Crystal record: PdPt2NiSi2 (P3m1)

This crystal was built from PdPt2NiGe2 (P3m1; itself made from Ni2Ge by substitution) by replacing Ge by Si.

The geometry is from r2SCAN (VASP, 500 eV cutoff) under symmetry constraints. Values from PBEsol (VASP) and the machine-learned potential MACE-MPA-0 follow a separate relaxation.

Computing times, on virtual CPUs of a shared Intel Xeon server
Method | k-points | One run
r2SCAN (VASP) | 10×10×6 | not given
r2SCAN (GPAW) | 10×10×6 | 2.3 min on 8 CPUs
PBEsol (VASP) | 10×10×6 | not given
MACE-MPA-0 | n/a | under 1 s on 1 CPU
One run is the wall time to compute the 6-atom cell from scratch, at fixed geometry with those k-points, plus any analysis of its bands, orbitals and charges, which differs between methods.

The properties listed below are for a state with no moment on Ni. The density of states is a broadened average over interpolated bands, and can be 20% or more from the value at the Fermi level itself.

The crystal is trigonal (P3m1). Its primitive cell in fractional coordinates:
a, b, c = 3.906, 3.906, 6.47 Å; α, β, γ = 90°, 90°, 120°
Ni 0 0 0.2095
Si 0 0 0.8415
Si 0.6667 0.3333 0.3158
Pd 0.3333 0.6667 0.9862
Pt 0.6667 0.3333 0.7064
Pt 0.3333 0.6667 0.4406

Formation energy (eV/atom): r2SCAN gives −0.603, PBEsol gives −0.638, MACE-MPA-0 gives −0.567
Volume per atom (Å³): r2SCAN gives 14.25, PBEsol gives 13.96, MACE-MPA-0 gives 14.46
Bulk modulus (GPa): MACE-MPA-0 gives 163
Density of states within 0.4 eV of E_F (states/eV per atom): r2SCAN gives 0.30, PBEsol gives 0.32

It has no band gap in r2SCAN.

At 0 K, MACE-MPA-0 finds no imaginary vibration in a supercell of 48 atoms.